Relaxed structures: KAu4Sn2

One point defect at a time was put into KAu4Sn2: Sn vacancy; K interstitial. The perfect cell has 28 atoms. Its lattice was held, and the atoms relaxed.

KAu4Sn2 (I4/mcm), relaxed in PBE (VASP):
{"group": "I4/mcm", "cell": {"a": 9.078, "c": 8.374}, "sites": [["Au", "16l", 0.151, 0.349, 0.1655], ["K", "4a", 0, 0, 0.25], ["Sn", "8h", 0.1425, 0.3575, 0.5]]}

A neutral Sn vacancy in KAu4Sn2 (I4/mcm), 28-atom cell, relaxed in PBE (VASP):
{"group": "Amm2", "cell": {"a": 8.374, "b": 12.838, "c": 12.838}, "sites": [["Au", "4c", 0.1649, 0, 0.655], ["Au", "4c", 0.1772, 0, 0.3515], ["Au", "4c", 0.336, 0, 0.8475], ["Au", "4c", 0.3363, 0, 0.158], ["Au", "8f", 0.165, 0.1521, 0.9981], ["Au", "8f", 0.3342, 0.1514, 0.4987], ["K", "8f", 0.2568, 0.2482, 0.2495], ["Sn", "2a", 0, 0, 0.1476], ["Sn", "2a", 0, 0, 0.8605], ["Sn", "2b", 0.5, 0, 0.6225], ["Sn", "4d", 0, 0.1391, 0.4985], ["Sn", "4e", 0.5, 0.1413, 0.0024]]}

A neutral K interstitial in KAu4Sn2 (I4/mcm), 28-atom cell, relaxed in PBE (VASP):
29
Lattice="0 0 -8.374 0 9.0779 0 9.0779 0 0" pbc="T T T"
K 9.036 4.558 -8.35
Au 1.473 1.254 -7.672
Au 5.731 3.042 -7.672
Au 3.259 6.077 -7.672
Au 7.511 7.866 -7.672
K 4.486 0.024 -6.281
Sn 7.856 1.398 -6.281
Sn 3.119 3.386 -6.281
Sn 5.869 5.741 -6.281
Sn 1.127 7.722 -6.281
Au 1.473 1.254 -4.889
Au 5.731 3.042 -4.889
Au 3.259 6.077 -4.889
Au 7.511 7.866 -4.889
K 9.036 4.558 -4.211
K 4.499 0.016 -3.492
Au 7.683 1.426 -3.484
Au 3.088 3.201 -3.484
Au 5.906 5.906 -3.483
Au 1.311 7.69 -3.484
Sn 1.183 1.362 -2.094
Sn 5.843 3.329 -2.094
Sn 3.153 5.778 -2.094
Sn 7.811 7.748 -2.094
K 4.499 0.016 -0.695
Au 7.683 1.426 -0.703
Au 3.088 3.201 -0.703
Au 5.906 5.906 -0.704
Au 1.311 7.69 -0.703
